Relaxed structures: ZrTi4NbN6

One point defect at a time was put into ZrTi4NbN6: N vacancy (site 4 of 6); Zr-on-Ti antisite (site 1 of 4); Zr-on-Nb antisite. The perfect cell has 48 atoms. Its lattice was held, and the atoms relaxed.

ZrTi4NbN6 (P3m1), relaxed in r2SCAN+D3(BJ):
{"group": "P3m1", "cell": {"a": 3.038, "c": 15.005}, "sites": [["N", "1a", 0, 0, 0.093], ["N", "1a", 0, 0, 0.5708], ["N", "1b", "1/3", "2/3", 0.4116], ["N", "1b", "1/3", "2/3", 0.9155], ["N", "1c", "2/3", "1/3", 0.251], ["N", "1c", "2/3", "1/3", 0.7581], ["Nb", "1c", "2/3", "1/3", 0.004], ["Ti", "1a", 0, 0, 0.3319], ["Ti", "1a", 0, 0, 0.8373], ["Ti", "1b", "1/3", "2/3", 0.1706], ["Ti", "1c", "2/3", "1/3", 0.492], ["Zr", "1b", "1/3", "2/3", 0.6643]]}

A neutral N vacancy (site 4 of 6) in ZrTi4NbN6 (P3m1), 48-atom cell, relaxed in r2SCAN (doubtful: the cells may differ in a second way, such as a distortion that only some of them made, so their differences needn't come from the stated change):
{"group": "P3m1", "cell": {"a": 6.102, "c": 15.052}, "sites": [["N", "1a", 0, 0, 0.9078], ["N", "1b", "1/3", "2/3", 0.0881], ["N", "1b", "1/3", "2/3", 0.5707], ["N", "1c", "2/3", "1/3", 0.2522], ["N", "1c", "2/3", "1/3", 0.7588], ["N", "3d", 0.0037, 0.5019, 0.9175], ["N", "3d", 0.1664, 0.3327, 0.2521], ["N", "3d", 0.1676, 0.3352, 0.7574], ["N", "3d", 0.329, 0.1645, 0.5695], ["N", "3d", 0.3353, 0.1676, 0.0944], ["N", "3d", 0.5002, 0.0005, 0.412], ["Nb", "1c", "2/3", "1/3", 0.0038], ["Nb", "3d", 0.1546, 0.3092, 0.0029], ["Ti", "1a", 0, 0, 0.1724], ["Ti", "1b", "1/3", "2/3", 0.3323], ["Ti", "1b", "1/3", "2/3", 0.8358], ["Ti", "1c", "2/3", "1/3", 0.4924], ["Ti", "3d", 0.0019, 0.501, 0.1724], ["Ti", "3d", 0.1725, 0.3449, 0.4945], ["Ti", "3d", 0.3339, 0.1669, 0.8375], ["Ti", "3d", 0.3447, 0.1724, 0.3298], ["Zr", "1a", 0, 0, 0.6648], ["Zr", "3d", 0.501, 0.002, 0.6631]]}

A neutral N vacancy (site 4 of 6) in ZrTi4NbN6 (P3m1), 48-atom cell, relaxed in PBEsol (doubtful: the cells may differ in a second way, such as a distortion that only some of them made, so their differences needn't come from the stated change):
{"group": "P3m1", "cell": {"a": 6.062, "c": 14.944}, "sites": [["N", "1a", 0, 0, 0.9104], ["N", "1b", "1/3", "2/3", 0.0882], ["N", "1b", "1/3", "2/3", 0.5708], ["N", "1c", "2/3", "1/3", 0.2519], ["N", "1c", "2/3", "1/3", 0.7587], ["N", "3d", 0.0028, 0.5014, 0.9175], ["N", "3d", 0.166, 0.3321, 0.252], ["N", "3d", 0.1672, 0.3345, 0.7579], ["N", "3d", 0.3294, 0.1647, 0.5695], ["N", "3d", 0.3349, 0.1674, 0.0936], ["N", "3d", 0.5002, 0.0005, 0.4118], ["Nb", "1c", "2/3", "1/3", 0.0042], ["Nb", "3d", 0.1577, 0.3154, 0.0028], ["Ti", "1a", 0, 0, 0.1719], ["Ti", "1b", "1/3", "2/3", 0.3324], ["Ti", "1b", "1/3", "2/3", 0.8361], ["Ti", "1c", "2/3", "1/3", 0.492], ["Ti", "3d", 0.0021, 0.501, 0.1722], ["Ti", "3d", 0.1729, 0.3458, 0.4947], ["Ti", "3d", 0.3327, 0.1664, 0.838], ["Ti", "3d", 0.3456, 0.1728, 0.3292], ["Zr", "1a", 0, 0, 0.6646], ["Zr", "3d", 0.5007, 0.0015, 0.6634]]}

A neutral N vacancy (site 4 of 6) in ZrTi4NbN6 (P3m1), 48-atom cell, relaxed in r2SCAN+D3(BJ) (doubtful: the cells may differ in a second way, such as a distortion that only some of them made, so their differences needn't come from the stated change):
{"group": "P3m1", "cell": {"a": 6.075, "c": 15.005}, "sites": [["N", "1a", 0, 0, 0.908], ["N", "1b", "1/3", "2/3", 0.0883], ["N", "1b", "1/3", "2/3", 0.5704], ["N", "1c", "2/3", "1/3", 0.2523], ["N", "1c", "2/3", "1/3", 0.7589], ["N", "3d", 0.0038, 0.5019, 0.9174], ["N", "3d", 0.1663, 0.3326, 0.2521], ["N", "3d", 0.1676, 0.3351, 0.7576], ["N", "3d", 0.3289, 0.1645, 0.5692], ["N", "3d", 0.3355, 0.1677, 0.0946], ["N", "3d", 0.5002, 0.0005, 0.4119], ["Nb", "1c", "2/3", "1/3", 0.0039], ["Nb", "3d", 0.1549, 0.3098, 0.003], ["Ti", "1a", 0, 0, 0.1725], ["Ti", "1b", "1/3", "2/3", 0.3323], ["Ti", "1b", "1/3", "2/3", 0.8358], ["Ti", "1c", "2/3", "1/3", 0.4923], ["Ti", "3d", 0.002, 0.501, 0.1725], ["Ti", "3d", 0.1721, 0.3443, 0.4942], ["Ti", "3d", 0.3339, 0.1669, 0.8375], ["Ti", "3d", 0.344, 0.172, 0.3299], ["Zr", "1a", 0, 0, 0.6648], ["Zr", "3d", 0.501, 0.0021, 0.663]]}

A neutral Zr-on-Ti antisite (site 1 of 4) in ZrTi4NbN6 (P3m1), 48-atom cell, relaxed in r2SCAN (doubtful: the cells may differ in a second way, such as a distortion that only some of them made, so their differences needn't come from the stated change):
{"group": "P3m1", "cell": {"a": 6.102, "c": 15.052}, "sites": [["N", "1a", 0, 0, 0.0893], ["N", "1a", 0, 0, 0.5697], ["N", "1b", "1/3", "2/3", 0.252], ["N", "1b", "1/3", "2/3", 0.758], ["N", "1c", "2/3", "1/3", 0.4114], ["N", "1c", "2/3", "1/3", 0.9095], ["N", "3d", 0.0032, 0.5016, 0.0965], ["N", "3d", 0.1668, 0.3336, 0.4113], ["N", "3d", 0.1701, 0.3401, 0.9211], ["N", "3d", 0.3325, 0.1663, 0.2516], ["N", "3d", 0.3393, 0.1696, 0.7542], ["N", "3d", 0.5003, 0.0005, 0.5692], ["Nb", "1b", "1/3", "2/3", 0.0052], ["Nb", "3d", 0.3589, 0.1795, 0.0062], ["Ti", "1a", 0, 0, 0.3323], ["Ti", "1b", "1/3", "2/3", 0.491], ["Ti", "1c", "2/3", "1/3", 0.1719], ["Ti", "3d", 0.0014, 0.5007, 0.8355], ["Ti", "3d", 0.166, 0.3321, 0.1722], ["Ti", "3d", 0.3339, 0.1669, 0.4908], ["Ti", "3d", 0.5004, 0.0008, 0.3321], ["Zr", "1a", 0, 0, 0.8386], ["Zr", "1c", "2/3", "1/3", 0.6626], ["Zr", "3d", 0.168, 0.3359, 0.662]]}

A neutral Zr-on-Ti antisite (site 1 of 4) in ZrTi4NbN6 (P3m1), 48-atom cell, relaxed in PBEsol (doubtful: the cells may differ in a second way, such as a distortion that only some of them made, so their differences needn't come from the stated change):
{"group": "P3m1", "cell": {"a": 6.062, "c": 14.944}, "sites": [["N", "1a", 0, 0, 0.0894], ["N", "1a", 0, 0, 0.5695], ["N", "1b", "1/3", "2/3", 0.2518], ["N", "1b", "1/3", "2/3", 0.7579], ["N", "1c", "2/3", "1/3", 0.4112], ["N", "1c", "2/3", "1/3", 0.9121], ["N", "3d", 0.0001, 0.5001, 0.5691], ["N", "3d", 0.002, 0.501, 0.0957], ["N", "3d", 0.1668, 0.3337, 0.411], ["N", "3d", 0.1708, 0.3416, 0.9212], ["N", "3d", 0.3328, 0.1664, 0.2515], ["N", "3d", 0.3406, 0.1703, 0.7546], ["Nb", "1b", "1/3", "2/3", 0.0063], ["Nb", "3d", 0.3521, 0.176, 0.0062], ["Ti", "1a", 0, 0, 0.332], ["Ti", "1b", "1/3", "2/3", 0.4909], ["Ti", "1c", "2/3", "1/3", 0.1716], ["Ti", "3d", 0.0001, 0.5, 0.8361], ["Ti", "3d", 0.166, 0.332, 0.1719], ["Ti", "3d", 0.3334, 0.1667, 0.4908], ["Ti", "3d", 0.5004, 0.0008, 0.3318], ["Zr", "1a", 0, 0, 0.8385], ["Zr", "1c", "2/3", "1/3", 0.6621], ["Zr", "3d", 0.1676, 0.3351, 0.6623]]}

A neutral Zr-on-Ti antisite (site 1 of 4) in ZrTi4NbN6 (P3m1), 48-atom cell, relaxed in r2SCAN+D3(BJ) (doubtful: the cells may differ in a second way, such as a distortion that only some of them made, so their differences needn't come from the stated change):
{"group": "P3m1", "cell": {"a": 6.075, "c": 15.005}, "sites": [["N", "1a", 0, 0, 0.0894], ["N", "1a", 0, 0, 0.5694], ["N", "1b", "1/3", "2/3", 0.252], ["N", "1b", "1/3", "2/3", 0.7581], ["N", "1c", "2/3", "1/3", 0.4114], ["N", "1c", "2/3", "1/3", 0.9096], ["N", "3d", 0.0031, 0.5016, 0.0967], ["N", "3d", 0.1668, 0.3336, 0.4112], ["N", "3d", 0.1702, 0.3403, 0.9211], ["N", "3d", 0.3326, 0.1663, 0.2517], ["N", "3d", 0.3396, 0.1698, 0.7543], ["N", "3d", 0.5002, 0.0005, 0.5689], ["Nb", "1b", "1/3", "2/3", 0.0056], ["Nb", "3d", 0.3583, 0.1791, 0.0062], ["Ti", "1a", 0, 0, 0.3322], ["Ti", "1b", "1/3", "2/3", 0.4909], ["Ti", "1c", "2/3", "1/3", 0.172], ["Ti", "3d", 0.0013, 0.5007, 0.8355], ["Ti", "3d", 0.166, 0.332, 0.1724], ["Ti", "3d", 0.3338, 0.1669, 0.4907], ["Ti", "3d", 0.5004, 0.0008, 0.332], ["Zr", "1a", 0, 0, 0.8386], ["Zr", "1c", "2/3", "1/3", 0.6624], ["Zr", "3d", 0.1679, 0.3359, 0.662]]}

A neutral Zr-on-Nb antisite in ZrTi4NbN6 (P3m1), 48-atom cell, relaxed in r2SCAN (doubtful: the cells may differ in a second way, such as a distortion that only some of them made, so their differences needn't come from the stated change):
{"group": "P3m1", "cell": {"a": 6.102, "c": 15.052}, "sites": [["N", "1a", 0, 0, 0.0997], ["N", "1a", 0, 0, 0.5706], ["N", "1b", "1/3", "2/3", 0.251], ["N", "1b", "1/3", "2/3", 0.7567], ["N", "1c", "2/3", "1/3", 0.4121], ["N", "1c", "2/3", "1/3", 0.9198], ["N", "3d", 0.0007, 0.5003, 0.5707], ["N", "3d", 0.1666, 0.3332, 0.4122], ["N", "3d", 0.1673, 0.3347, 0.9122], ["N", "3d", 0.3345, 0.1673, 0.2522], ["N", "3d", 0.3347, 0.1674, 0.7569], ["N", "3d", 0.5026, 0.0053, 0.0919], ["Nb", "3d", 0.3108, 0.1554, 0.004], ["Ti", "1a", 0, 0, 0.3324], ["Ti", "1a", 0, 0, 0.8379], ["Ti", "1b", "1/3", "2/3", 0.4924], ["Ti", "1c", "2/3", "1/3", 0.1694], ["Ti", "3d", 0.0009, 0.5004, 0.3325], ["Ti", "3d", 0.1656, 0.3313, 0.1734], ["Ti", "3d", 0.3324, 0.1662, 0.4919], ["Ti", "3d", 0.5011, 0.0022, 0.8348], ["Zr", "1b", "1/3", "2/3", 0.0043], ["Zr", "1c", "2/3", "1/3", 0.6629], ["Zr", "3d", 0.1664, 0.3327, 0.6642]]}

A neutral Zr-on-Nb antisite in ZrTi4NbN6 (P3m1), 48-atom cell, relaxed in PBEsol (doubtful: the cells may differ in a second way, such as a distortion that only some of them made, so their differences needn't come from the stated change):
{"group": "P3m1", "cell": {"a": 6.062, "c": 14.944}, "sites": [["N", "1a", 0, 0, 0.0928], ["N", "1a", 0, 0, 0.5707], ["N", "1b", "1/3", "2/3", 0.2515], ["N", "1b", "1/3", "2/3", 0.7576], ["N", "1c", "2/3", "1/3", 0.4118], ["N", "1c", "2/3", "1/3", 0.9158], ["N", "3d", 0.0003, 0.5002, 0.5706], ["N", "3d", 0.1655, 0.3311, 0.9144], ["N", "3d", 0.1669, 0.3337, 0.4119], ["N", "3d", 0.3335, 0.1667, 0.2519], ["N", "3d", 0.3336, 0.1668, 0.7572], ["N", "3d", 0.5012, 0.0025, 0.0938], ["Nb", "3d", 0.3326, 0.1663, 0.004], ["Ti", "1a", 0, 0, 0.3327], ["Ti", "1a", 0, 0, 0.8381], ["Ti", "1b", "1/3", "2/3", 0.4921], ["Ti", "1c", "2/3", "1/3", 0.1696], ["Ti", "3d", 0.1653, 0.3306, 0.1722], ["Ti", "3d", 0.3331, 0.1666, 0.492], ["Ti", "3d", 0.5002, 0.0003, 0.332], ["Ti", "3d", 0.5012, 0.0024, 0.8357], ["Zr", "1b", "1/3", "2/3", 0.0041], ["Zr", "1c", "2/3", "1/3", 0.6634], ["Zr", "3d", 0.1666, 0.3332, 0.6641]]}

A neutral Zr-on-Nb antisite in ZrTi4NbN6 (P3m1), 48-atom cell, relaxed in r2SCAN+D3(BJ) (doubtful: the cells may differ in a second way, such as a distortion that only some of them made, so their differences needn't come from the stated change):
{"group": "P3m1", "cell": {"a": 6.075, "c": 15.005}, "sites": [["N", "1a", 0, 0, 0.251], ["N", "1a", 0, 0, 0.7569], ["N", "1b", "1/3", "2/3", 0.412], ["N", "1b", "1/3", "2/3", 0.9199], ["N", "1c", "2/3", "1/3", 0.0998], ["N", "1c", "2/3", "1/3", 0.5703], ["N", "3d", 0.0013, 0.5006, 0.2523], ["N", "3d", 0.0014, 0.5007, 0.7571], ["N", "3d", 0.1663, 0.3327, 0.5704], ["N", "3d", 0.1693, 0.3386, 0.0921], ["N", "3d", 0.3321, 0.166, 0.9122], ["N", "3d", 0.3335, 0.1668, 0.4121], ["Nb", "3d", 0.511, 0.022, 0.0042], ["Ti", "1a", 0, 0, 0.4923], ["Ti", "1b", "1/3", "2/3", 0.1697], ["Ti", "1c", "2/3", "1/3", 0.3322], ["Ti", "1c", "2/3", "1/3", 0.8378], ["Ti", "3d", 0.1662, 0.3323, 0.3324], ["Ti", "3d", 0.1677, 0.3354, 0.8349], ["Ti", "3d", 0.3351, 0.1676, 0.1734], ["Ti", "3d", 0.5004, 0.0009, 0.4918], ["Zr", "1a", 0, 0, 0.0043], ["Zr", "1b", "1/3", "2/3", 0.6629], ["Zr", "3d", 0.3339, 0.167, 0.6641]]}
